Relaxed structures: HfZrO4

Films of HfZrO4 with (100) faces were cut to different thicknesses. Each has the bulk's composition, and bare surfaces. Indices refer to the conventional cell of the ordered crystal (Pmmn). On the tetragonal axes of the simpler crystal in which Zr and Hf aren't told apart, (100) is of the type {100}. The in-plane lattice was held at the bulk's, and all atoms relaxed.

HfZrO4 (Pmmn), relaxed in PBE (Quantum ESPRESSO):
{"group": "Pmmn", "origin": 2, "cell": {"a": 3.612, "b": 3.612, "c": 10.523}, "sites": [["Hf", "2a", 0.25, 0.25, 0.6245], ["O", "2b", 0.25, 0.75, 0.0279], ["O", "2b", 0.25, 0.75, 0.2788], ["O", "2b", 0.25, 0.75, 0.5276], ["O", "2b", 0.25, 0.75, 0.7767], ["Zr", "2a", 0.25, 0.25, 0.1255]]}

The (100) surface of HfZrO4 (Pmmn), 3.6 Å film, relaxed in PBE (Quantum ESPRESSO):
12
Lattice="10.5229 0 0 0 3.6118 0 0 0 14.8026" pbc="T T F"
O 0.09 1.806 6.45
O 7.788 1.806 6.441
O 2.543 1.806 6.471
O 5.36 1.806 6.461
Zr 1.32 0 6.945
Hf 6.572 0 6.925
Hf 3.951 1.806 7.878
Zr 9.203 1.806 7.858
O 5.163 0 8.341
O 7.98 0 8.332
O 2.735 0 8.361
O 10.433 0 8.353

The (100) surface of HfZrO4 (Pmmn), 5.4 Å film, relaxed in PBE (Quantum ESPRESSO):
18
Lattice="10.5229 0 0 0 3.6118 0 0 0 16.6052" pbc="T T F"
O 0.301 1.806 6.315
O 5.558 1.806 6.351
Zr 1.316 0 6.648
O 2.772 1.806 6.565
O 8.026 1.806 6.567
Hf 6.566 0 6.667
O 2.552 0 8.303
O 5.189 0 8.303
O 7.779 0 8.303
O 10.455 0 8.303
Hf 3.837 1.806 8.303
Zr 9.1 1.806 8.303
Hf 6.566 0 9.938
Zr 1.316 0 9.958
O 2.772 1.806 10.04
O 8.026 1.806 10.038
O 0.301 1.806 10.29
O 5.558 1.806 10.254

The (100) surface of HfZrO4 (Pmmn), 7.2 Å film, relaxed in PBE (Quantum ESPRESSO):
24
Lattice="10.5229 0 0 0 3.6118 0 0 0 18.4078" pbc="T T F"
O 10.149 1.806 6.336
O 2.077 1.806 6.42
O 4.891 1.806 6.376
O 7.323 1.806 6.397
Zr 0.785 0 6.776
Hf 6.025 0 6.786
Zr 8.719 1.806 7.84
Hf 3.454 1.806 7.884
O 9.836 0 8.146
O 4.563 0 8.159
O 7.307 0 8.345
O 2.06 0 8.358
O 8.463 1.806 10.05
O 3.216 1.806 10.063
O 5.96 1.806 10.248
O 0.687 1.806 10.262
Hf 7.069 0 10.524
Zr 1.804 0 10.568
Hf 4.498 1.806 11.622
Zr 9.738 1.806 11.632
O 3.2 0 12.011
O 5.632 0 12.032
O 8.446 0 11.988
O 0.373 0 12.071
